Relaxed structures: CdSe

In CdSe, a fraction x of the Se atoms was replaced by Te. Every composition used one cell of 8 atoms with 4 of these sites, and the atoms and the lattice relaxed.

Cd4TeSe3 (Cm), relaxed in PBEsol (VASP):
{"group": "Cm", "cell": {"a": 16.185, "b": 4.383, "c": 7.57, "beta": 117.85}, "sites": [["Cd", "2a", 0.0092, 0.5, 0.8539], ["Cd", "2a", 0.242, 0.5, 0.4119], ["Cd", "2a", 0.2505, 0, 0.9133], ["Cd", "2a", 0.499, 0.5, 0.3215], ["Se", "2a", 0.184, 0, 0.5178], ["Se", "2a", 0.1932, 0.5, 0.0248], ["Se", "2a", 0.4371, 0, 0.1023], ["Te", "2a", 0.4367, 0.5, 0.6061]]}

Cd2TeSe (Cm), relaxed in PBEsol (VASP):
{"group": "Cm", "cell": {"a": 16.457, "b": 4.456, "c": 7.684, "beta": 117.83}, "sites": [["Cd", "2a", 0.0087, 0.5, 0.8575], ["Cd", "2a", 0.2504, 0.5, 0.4074], ["Cd", "2a", 0.2504, 0, 0.9241], ["Cd", "2a", 0.4915, 0.5, 0.3118], ["Se", "2a", 0.1918, 0.5, 0.0237], ["Se", "2a", 0.434, 0, 0.0994], ["Te", "2a", 0.1834, 0, 0.5149], ["Te", "2a", 0.4416, 0.5, 0.6129]]}

Cd2TeSe (Cm), relaxed in LDA (GPAW):
{"group": "Cm", "cell": {"a": 16.203, "b": 4.385, "c": 7.557, "beta": 117.78}, "sites": [["Cd", "2a", 0.0089, 0.5, 0.1604], ["Cd", "2a", 0.2502, 0, 0.5769], ["Cd", "2a", 0.2507, 0.5, 0.0929], ["Cd", "2a", 0.4915, 0.5, 0.671], ["Se", "2a", 0.1919, 0.5, 0.3598], ["Se", "2a", 0.4338, 0, 0.7686], ["Te", "2a", 0.1832, 0, 0.852], ["Te", "2a", 0.4416, 0.5, 0.2702]]}

Cd4Te3Se (Cm), relaxed in PBEsol (VASP):
{"group": "Cm", "cell": {"a": 16.733, "b": 4.522, "c": 7.812, "beta": 117.82}, "sites": [["Cd", "2a", 0.0084, 0.5, 0.8449], ["Cd", "2a", 0.2428, 0, 0.9202], ["Cd", "2a", 0.2502, 0.5, 0.4048], ["Cd", "2a", 0.4998, 0.5, 0.3311], ["Se", "2a", 0.1885, 0.5, 0.0223], ["Te", "2a", 0.1883, 0, 0.5196], ["Te", "2a", 0.4332, 0, 0.0992], ["Te", "2a", 0.4405, 0.5, 0.6096]]}
